Cubic Co3BSn from first principles

The starting structure is a calculated one from the Alexandria database (agm002408641).

r2SCAN: meta-GGA DFT (VASP), gave the structure
PBEsol: plane-wave DFT (VASP), relaxed for itself
MACE-MPA-0: machine-learned potential, relaxed for itself
LAK: meta-GGA DFT (VASP), relaxed for itself

Computing times, on virtual CPUs of a shared AMD EPYC server
Method | k-points | One run
r2SCAN (VASP) | 10×10×10 | not given
r2SCAN (GPAW) | 10×10×10 | 3.2 min on 2 CPUs
PBEsol (VASP) | 10×10×10 | not given
v2-sregTM (VASP) | 10×10×10 | not given
LAK (VASP) | 10×10×10 | not given
MACE-MPA-0 | n/a | under 1 s on 1 CPU
PBEsol+DMFT (w2dynamics) | 10×10×10 | not given
One run is the wall time to compute the 5-atom cell from scratch, at fixed geometry with those k-points, plus any analysis of its bands, orbitals and charges, which differs between methods. DMFT's k-points and times are for primitive cells, which can have fewer atoms, and one run covers its bands and all the iterations of its loop.

The properties listed below are for a state with no moment on Co. The density of states is a broadened average over interpolated bands, and can be 20% or more from the value at the Fermi level itself. The k-mesh alone can make changes of about 3% in the density of states, so its trend here is hardly resolved.

The crystal is cubic, Pm-3m (No. 221), with a = 3.831 Å. Its sites are B 1b (1/2, 1/2, 1/2); Co 3c (0, 1/2, 1/2); Sn 1a (0, 0, 0).

At 0 K, PBEsol finds no imaginary vibration at the zone centre. In r2SCAN it is unstable against its elements.

Property | r2SCAN | PBEsol | MACE-MPA-0 | LAK
Formation energy (eV/atom) | 0.032 | −0.185 | −0.120 | 0.294
Volume per atom (Å³) | 11.24 | 11.14 | 11.55 | 11.68
Bulk modulus (GPa) | n/a | 219 | 182 | n/a
Density of states at E_F (states/eV per atom) | 0.68 | 0.67 | n/a | 0.75
Shear modulus (GPa) | n/a | 99 | 81 | n/a
Debye temperature from elasticity (K) | n/a | 490 | 447 | n/a
Highest phonon at Γ (cm⁻¹) | n/a | 690 | 582 | n/a

It has no band gap in r2SCAN, and the states at the Fermi level are mainly Co d. The hybrid HSE12 in the program VASP has no result, as it failed a test of convergence. The hybrid HSE06 in the program VASP has no result, as it failed a test of convergence. Dynamical mean-field theory (PBEsol+DMFT in w2dynamics; U = 7.3 eV and J = 0.88 eV on Co d) describes the paramagnet at 600 K. Such results depend on U and J. The paramagnet is a Fermi liquid. It has a mass enhancement of 1.6 and no large unscreened d moment.